Relaxed structures: SrTiO3

In SrTiO3, every Ti atom was replaced by Zr, Sn or Hf. Each began in the structure of SrTiO3, and the atoms and the lattice relaxed within its symmetry.

SrTiO3 (R-3c), relaxed in vdW-DF3-opt1 (Quantum ESPRESSO):
{"group": "R-3c", "cell": {"a": 5.517, "c": 13.47}, "sites": [["O", "18e", 0, 0.4727, 0.25], ["Sr", "6a", 0, 0, 0.25], ["Ti", "6b", 0, 0, 0]]}

SrTiO3 (R-3c), relaxed in TPSS (VASP):
{"group": "R-3c", "cell": {"a": 5.556, "c": 13.586}, "sites": [["O", "18e", 0, 0.4794, 0.25], ["Sr", "6a", 0, 0, 0.25], ["Ti", "6b", 0, 0, 0]]}

SrTiO3 (R-3c), relaxed in WC (SIESTA):
{"group": "R-3c", "cell": {"a": 5.518, "c": 13.483}, "sites": [["O", "18e", 0, 0.476, 0.25], ["Sr", "6a", 0, 0, 0.25], ["Ti", "6b", 0, 0, 0]]}

SrZrO3 (R-3c), relaxed in vdW-DF3-opt1 (Quantum ESPRESSO):
{"group": "R-3c", "cell": {"a": 5.824, "c": 14.109}, "sites": [["O", "18e", 0, 0.4295, 0.25], ["Sr", "6a", 0, 0, 0.25], ["Zr", "6b", 0, 0, 0]]}

SrZrO3 (R-3c), relaxed in TPSS (VASP):
{"group": "R-3c", "cell": {"a": 5.859, "c": 14.235}, "sites": [["O", "18e", 0, 0.4327, 0.25], ["Sr", "6a", 0, 0, 0.25], ["Zr", "6b", 0, 0, 0]]}

SrZrO3 (R-3c), relaxed in WC (SIESTA):
{"group": "R-3c", "cell": {"a": 5.825, "c": 14.124}, "sites": [["O", "18e", 0, 0.4311, 0.25], ["Sr", "6a", 0, 0, 0.25], ["Zr", "6b", 0, 0, 0]]}

SrSnO3 (R-3c), relaxed in r2SCAN (VASP):
{"group": "R-3c", "cell": {"a": 5.761, "c": 13.924}, "sites": [["O", "18e", 0, 0.4391, 0.25], ["Sn", "6b", 0, 0, 0], ["Sr", "6a", 0, 0, 0.25]]}

SrSnO3 (R-3c), relaxed in vdW-DF3-opt1 (Quantum ESPRESSO):
{"group": "R-3c", "cell": {"a": 5.771, "c": 13.864}, "sites": [["O", "18e", 0, 0.4314, 0.25], ["Sn", "6b", 0, 0, 0], ["Sr", "6a", 0, 0, 0.25]]}

SrSnO3 (R-3c), relaxed in TPSS (VASP):
{"group": "R-3c", "cell": {"a": 5.806, "c": 13.995}, "sites": [["O", "18e", 0, 0.4342, 0.25], ["Sn", "6b", 0, 0, 0], ["Sr", "6a", 0, 0, 0.25]]}

SrSnO3 (R-3c), relaxed in WC (SIESTA):
{"group": "R-3c", "cell": {"a": 5.806, "c": 13.918}, "sites": [["O", "18e", 0, 0.4281, 0.25], ["Sn", "6b", 0, 0, 0], ["Sr", "6a", 0, 0, 0.25]]}

SrHfO3 (R-3c), relaxed in HSE06 (VASP):
{"group": "R-3c", "cell": {"a": 5.779, "c": 14.077}, "sites": [["Hf", "6b", 0, 0, 0], ["O", "18e", 0, 0.4405, 0.25], ["Sr", "6a", 0, 0, 0.25]]}

SrHfO3 (R-3c), relaxed in r2SCAN (VASP):
{"group": "R-3c", "cell": {"a": 5.787, "c": 14.076}, "sites": [["Hf", "6b", 0, 0, 0], ["O", "18e", 0, 0.4407, 0.25], ["Sr", "6a", 0, 0, 0.25]]}

SrHfO3 (R-3c), relaxed in vdW-DF3-opt1 (Quantum ESPRESSO):
{"group": "R-3c", "cell": {"a": 5.788, "c": 14.045}, "sites": [["Hf", "6b", 0, 0, 0], ["O", "18e", 0, 0.4342, 0.25], ["Sr", "6a", 0, 0, 0.25]]}

SrHfO3 (R-3c), relaxed in TPSS (VASP):
{"group": "R-3c", "cell": {"a": 5.812, "c": 14.141}, "sites": [["Hf", "6b", 0, 0, 0], ["O", "18e", 0, 0.439, 0.25], ["Sr", "6a", 0, 0, 0.25]]}

SrHfO3 (R-3c), relaxed in WC (SIESTA):
{"group": "R-3c", "cell": {"a": 5.782, "c": 14.041}, "sites": [["Hf", "6b", 0, 0, 0], ["O", "18e", 0, 0.4365, 0.25], ["Sr", "6a", 0, 0, 0.25]]}

SrHfO3 (R-3c), held on the lattice of SrTiO3, relaxed in HSE06 (VASP):
{"group": "R-3c", "cell": {"a": 5.512, "c": 13.495}, "sites": [["Hf", "6b", 0, 0, 0], ["O", "18e", 0, 0.4293, 0.25], ["Sr", "6a", 0, 0, 0.25]]}

SrHfO3 (R-3c), held on the lattice of SrTiO3, relaxed in PBEsol (VASP):
{"group": "R-3c", "cell": {"a": 5.512, "c": 13.464}, "sites": [["Hf", "6b", 0, 0, 0], ["O", "18e", 0, 0.4268, 0.25], ["Sr", "6a", 0, 0, 0.25]]}

SrHfO3 (R-3c), held on the lattice of SrTiO3, relaxed in r2SCAN (VASP):
{"group": "R-3c", "cell": {"a": 5.536, "c": 13.542}, "sites": [["Hf", "6b", 0, 0, 0], ["O", "18e", 0, 0.4306, 0.25], ["Sr", "6a", 0, 0, 0.25]]}

SrHfO3 (R-3c), held on the lattice of SrTiO3, relaxed in vdW-DF3-opt1 (Quantum ESPRESSO):
{"group": "R-3c", "cell": {"a": 5.517, "c": 13.47}, "sites": [["Hf", "6b", 0, 0, 0], ["O", "18e", 0, 0.4245, 0.25], ["Sr", "6a", 0, 0, 0.25]]}

SrHfO3 (R-3c), held on the lattice of SrTiO3, relaxed in TPSS (VASP):
{"group": "R-3c", "cell": {"a": 5.556, "c": 13.585}, "sites": [["Hf", "6b", 0, 0, 0], ["O", "18e", 0, 0.4286, 0.25], ["Sr", "6a", 0, 0, 0.25]]}

SrHfO3 (R-3c), held on the lattice of SrTiO3, relaxed in WC (SIESTA):
{"group": "R-3c", "cell": {"a": 5.519, "c": 13.481}, "sites": [["Hf", "6b", 0, 0, 0], ["O", "18e", 0, 0.4261, 0.25], ["Sr", "6a", 0, 0, 0.25]]}
